Crystal record: Ru2AgCu3 (Amm2)

The starting structure is that of Cu (P6_3/mmc), with 1/3 of the Cu replaced by Ru and 1/6 of the Cu replaced by Ag in one ordered arrangement.

Method
Our DFT code relaxed the cell in r2SCAN, with our DFT code's soft PAW datasets, plane waves to 500 eV, Gaussian smearing of 0.1 eV. A copy was also relaxed with the hybrid HSE06 (our DFT code), PBEsol (our DFT code) and the machine-learned potential PET-OMat-S.

Computing times, on virtual CPUs of a shared AMD EPYC server
Method | k-points | One run
r2SCAN (our DFT code) | 14×8×14 | 3.4 min on 1 CPU
r2SCAN (VASP) | 14×8×14 | not given
PBEsol (our DFT code) | 14×8×14 | 2.6 min on 1 CPU
rMS-RPBEl (VASP) | 14×8×14 | not given
r2SCAN+SOC (our DFT code) | 14×8×14 | 2.4 min on 6 CPUs
HISS (our DFT code) | 11×7×11 | 66 s on 12 CPUs
HSE06 (our DFT code) | 11×7×11 | 60 s on 12 CPUs
PET-OMat-S | n/a | under 1 s on 1 CPU
One run is the wall time to compute the 6-atom cell from scratch, at fixed geometry with those k-points, plus any analysis of its bands, orbitals and charges, which differs between methods.

HSE06 tends to make a metal's bands too wide and its moments too large, so a GGA is often nearer to measurement. The density of states is a broadened average over interpolated bands, and can be 20% or more from the value at the Fermi level itself. The k-mesh alone can make changes of about 3% in the density of states, so its trend here is hardly resolved.

Properties
Formation energy (eV/atom): r2SCAN gives 0.461, HSE06 gives 0.491, PBEsol gives 0.459, PET-OMat-S gives 0.442
Volume per atom (Å³): r2SCAN gives 13.38, HSE06 gives 13.55, PBEsol gives 13.15, PET-OMat-S gives 13.75
Bulk modulus (GPa): PBEsol gives 199, PET-OMat-S gives 167
Density of states at E_F (states/eV per atom): r2SCAN gives 1.05, HSE06 gives 0.61, PBEsol gives 1.13
Shear modulus (GPa): PBEsol gives 52, PET-OMat-S gives 31
Debye temperature from elasticity (K): PBEsol gives 316, PET-OMat-S gives 248

It has no band gap in r2SCAN, and the states at the Fermi level are mainly Ru d. It has none in HISS or HSE06 either.

Stability
At 0 K, PBEsol finds no imaginary vibration at the zone centre, though HSE06 finds it unstable against strain. In r2SCAN it is unstable against its elements.

Structure
The crystal is orthorhombic (Amm2). Its primitive cell in fractional coordinates:
a, b, c = 2.505, 4.459, 7.296 Å; α, β, γ = 90°, 99.88°, 90°
Cu 0.2219 0.5 0.4437
Cu 0.7828 0 0.5655
Cu 0.4426 0 0.8851
Ru 0.123 0 0.246
Ru 0.8786 0.5 0.7573
Ag 0.5512 0.5 0.1023